Relaxed structures: Y2Ni4CuP3

One point defect at a time was put into Y2Ni4CuP3: P vacancy (4-fold site); Cu vacancy; Y vacancy. The perfect cell has 40 atoms. Its lattice was held, and the atoms relaxed.

Y2Ni4CuP3 (P-4m2), relaxed in r2SCAN:
{"group": "P-4m2", "cell": {"a": 3.909, "c": 9.229}, "sites": [["Cu", "1c", 0.5, 0.5, 0.5], ["Ni", "1a", 0, 0, 0], ["Ni", "1b", 0.5, 0.5, 0], ["Ni", "2g", 0, 0.5, 0.6283], ["P", "1d", 0, 0, 0.5], ["P", "2g", 0, 0.5, 0.8675], ["Y", "2g", 0, 0.5, 0.2482]]}

Y2Ni4CuP3 (P-4m2), relaxed in PBEsol:
{"group": "P-4m2", "cell": {"a": 3.877, "c": 9.196}, "sites": [["Cu", "1c", 0.5, 0.5, 0.5], ["Ni", "1a", 0, 0, 0], ["Ni", "1b", 0.5, 0.5, 0], ["Ni", "2g", 0, 0.5, 0.6295], ["P", "1d", 0, 0, 0.5], ["P", "2g", 0, 0.5, 0.8676], ["Y", "2g", 0, 0.5, 0.2484]]}

A neutral P vacancy (4-fold site) in Y2Ni4CuP3 (P-4m2), 40-atom cell, relaxed in r2SCAN:
{"group": "I-4m2", "cell": {"a": 7.817, "c": 18.459}, "sites": [["Cu", "8g", 0.24, 0.24, 0], ["Ni", "2c", 0, 0.5, 0.25], ["Ni", "2d", 0, 0.5, 0.75], ["Ni", "4e", 0, 0, 0.2515], ["Ni", "8h", 0.248, 0.252, 0.75], ["Ni", "8i", 0, 0.2508, 0.5612], ["Ni", "8i", 0, 0.2671, 0.0689], ["P", "2b", 0, 0, 0.5], ["P", "4f", 0, 0.5, 0.5009], ["P", "8i", 0, 0.2485, 0.1853], ["P", "8i", 0, 0.2511, 0.6824], ["Y", "8i", 0, 0.2454, 0.3744], ["Y", "8i", 0, 0.2464, 0.8741]]}

A neutral P vacancy (4-fold site) in Y2Ni4CuP3 (P-4m2), 40-atom cell, relaxed in PBEsol:
{"group": "I-4m2", "cell": {"a": 7.755, "c": 18.391}, "sites": [["Cu", "8g", 0.2405, 0.2405, 0], ["Ni", "2c", 0, 0.5, 0.25], ["Ni", "2d", 0, 0.5, 0.75], ["Ni", "4e", 0, 0, 0.2517], ["Ni", "8h", 0.2477, 0.2523, 0.75], ["Ni", "8i", 0, 0.2507, 0.5619], ["Ni", "8i", 0, 0.2655, 0.0693], ["P", "2b", 0, 0, 0.5], ["P", "4f", 0, 0.5, 0.5008], ["P", "8i", 0, 0.2483, 0.1856], ["P", "8i", 0, 0.2512, 0.6824], ["Y", "8i", 0, 0.2459, 0.3746], ["Y", "8i", 0, 0.2462, 0.8741]]}

A neutral Cu vacancy in Y2Ni4CuP3 (P-4m2), 40-atom cell, relaxed in r2SCAN:
{"group": "I-4m2", "cell": {"a": 7.817, "c": 18.459}, "sites": [["Cu", "2d", 0, 0.5, 0.75], ["Cu", "4e", 0, 0, 0.2468], ["Ni", "2a", 0, 0, 0], ["Ni", "2b", 0, 0, 0.5], ["Ni", "4f", 0, 0.5, 0.501], ["Ni", "8g", 0.2484, 0.2484, 0], ["Ni", "8i", 0, 0.2509, 0.6857], ["Ni", "8i", 0, 0.2747, 0.1941], ["P", "8h", 0.2482, 0.2518, 0.75], ["P", "8i", 0, 0.2506, 0.5661], ["P", "8i", 0, 0.254, 0.0691], ["Y", "8i", 0, 0.2463, 0.8745], ["Y", "8i", 0, 0.249, 0.3747]]}

A neutral Cu vacancy in Y2Ni4CuP3 (P-4m2), 40-atom cell, relaxed in PBEsol:
{"group": "I-4m2", "cell": {"a": 7.755, "c": 18.391}, "sites": [["Cu", "2d", 0, 0.5, 0.75], ["Cu", "4e", 0, 0, 0.2457], ["Ni", "2a", 0, 0, 0], ["Ni", "2b", 0, 0, 0.5], ["Ni", "4f", 0, 0.5, 0.5009], ["Ni", "8g", 0.2476, 0.2476, 0], ["Ni", "8i", 0, 0.2502, 0.685], ["Ni", "8i", 0, 0.2799, 0.1951], ["P", "8h", 0.2471, 0.2529, 0.75], ["P", "8i", 0, 0.2507, 0.5658], ["P", "8i", 0, 0.2543, 0.0699], ["Y", "8i", 0, 0.2462, 0.8743], ["Y", "8i", 0, 0.2482, 0.375]]}

A neutral Y vacancy in Y2Ni4CuP3 (P-4m2), 40-atom cell, relaxed in r2SCAN:
39
Lattice="0 7.8174 0 -7.8174 0 0 3.9087 3.9087 9.2294" pbc="T T T"
Ni -3.909 0.025 0.019
Ni -5.88 1.954 0.039
Ni -1.938 1.954 0.039
Ni -3.909 3.884 0.019
Ni -5.898 5.863 0.002
Ni -1.92 5.863 0.002
P -5.876 3.913 1.226
P -1.942 3.913 1.226
P -5.876 7.814 1.226
P -1.942 7.814 1.226
Y -3.909 1.954 2.318
Y -3.909 5.863 2.287
Y 0 5.863 2.315
Ni -5.861 3.917 3.415
Ni -1.956 3.917 3.415
Ni -5.861 7.809 3.415
Ni -1.956 7.809 3.415
Cu -1.86 1.954 4.576
Cu 1.86 1.954 4.576
P -3.909 3.924 4.6
P 0 3.889 4.605
Cu -1.937 5.863 4.628
Cu 1.937 5.863 4.628
P -3.909 7.802 4.6
P 0 7.838 4.605
Ni -3.909 9.772 5.707
Ni -3.909 5.863 5.793
Ni 0 5.863 5.836
Ni 0 9.772 5.885
Y -1.953 3.905 6.922
Y 1.953 3.905 6.922
Y -1.953 7.821 6.922
Y 1.953 7.821 6.922
P -3.909 5.863 8.006
P 0 5.863 8.031
P -3.909 9.772 7.969
P 0 9.772 8.06
Ni -3.909 3.912 9.222
Ni -3.909 7.814 9.222

A neutral Y vacancy in Y2Ni4CuP3 (P-4m2), 40-atom cell, relaxed in PBEsol:
39
Lattice="0 7.7546 0 -7.7546 0 0 3.8773 3.8773 9.1956" pbc="T T T"
Ni -3.877 0.023 0.02
Ni -5.828 1.939 0.03
Ni -1.926 1.939 0.03
Ni -3.877 3.855 0.02
Ni -5.849 5.816 0.002
Ni -1.906 5.816 0.002
P -5.832 3.878 1.219
P -1.922 3.878 1.219
P -5.832 7.754 1.219
P -1.922 7.754 1.219
Y -3.877 1.939 2.314
Y -3.877 5.816 2.284
Y 0 5.816 2.308
Ni -5.816 3.882 3.393
Ni -1.938 3.882 3.393
Ni -5.816 7.75 3.393
Ni -1.938 7.75 3.393
Cu -1.849 1.939 4.567
Cu 1.849 1.939 4.567
P -3.877 3.893 4.584
P 0 3.854 4.589
Cu -1.923 5.816 4.607
Cu 1.923 5.816 4.607
P -3.877 7.739 4.584
P 0 7.778 4.589
Ni -3.877 9.693 5.701
Ni -3.877 5.816 5.782
Ni 0 5.816 5.819
Ni 0 9.693 5.877
Y -1.937 3.874 6.896
Y 1.937 3.874 6.896
Y -1.937 7.757 6.896
Y 1.937 7.757 6.896
P -3.877 9.693 7.938
P -3.877 5.816 7.979
P 0 5.816 7.999
P 0 9.693 8.037
Ni -3.877 3.877 9.186
Ni -3.877 7.755 9.186
